Cd7Sn2 (P-31m)

Cd7Sn2 was derived from In7Sn2 (P-31m) by replacing In by Cd.

How was it computed?
r2SCAN: meta-GGA DFT (VASP), gave the structure
PBEsol: plane-wave DFT (VASP), relaxed for itself
MACE-MPA-0: machine-learned potential, relaxed for itself

Computing times, on virtual CPUs of a shared Intel Xeon server
Method | k-points | One run
r2SCAN (VASP) | 7×7×4 | 4.9 min on 2 CPUs
PBEsol (VASP) | 7×7×4 | 2.6 min on 1 CPU
r2SCAN-L (VASP) | 7×7×4 | 4.3 min on 2 CPUs
MACE-MPA-0 | n/a | under 1 s on 1 CPU
One run is the wall time to compute the 9-atom cell from scratch, at fixed geometry with those k-points, plus any analysis of its bands, orbitals and charges, which differs between methods.

The density of states is a broadened average over interpolated bands, and can be 20% or more from the value at the Fermi level itself.

What does the calculation predict?
Formation energy (eV/atom): r2SCAN gives 0.078, PBEsol gives 0.031, MACE-MPA-0 gives 0.035
Volume per atom (Å³): r2SCAN gives 23.36, PBEsol gives 22.52, MACE-MPA-0 gives 24.46
Bulk modulus (GPa): MACE-MPA-0 gives 36
Density of states at E_F (states/eV per atom): r2SCAN gives 0.32, PBEsol gives 0.32

It has no band gap in r2SCAN, and the states at the Fermi level are mainly Cd s, Cd p and Sn p.

What is known of its stability?
At 0 K, MACE-MPA-0 finds no imaginary vibration in a supercell of 72 atoms. In r2SCAN it is unstable against its elements.

Where are the atoms?
The crystal is trigonal (P-31m). Its primitive cell in extended XYZ format, in Å:
9
Lattice="5.78 0 0 -2.89 5.0056 0 0 0 7.2654" pbc="T T T"
Cd 0 0 0
Cd 1.887 0 2.465
Cd 3.893 0 4.8
Cd -0.944 1.635 2.465
Cd -1.946 3.371 4.8
Cd 1.946 3.371 2.465
Cd 0.944 1.635 4.8
Sn 0 3.337 0
Sn 2.89 1.669 0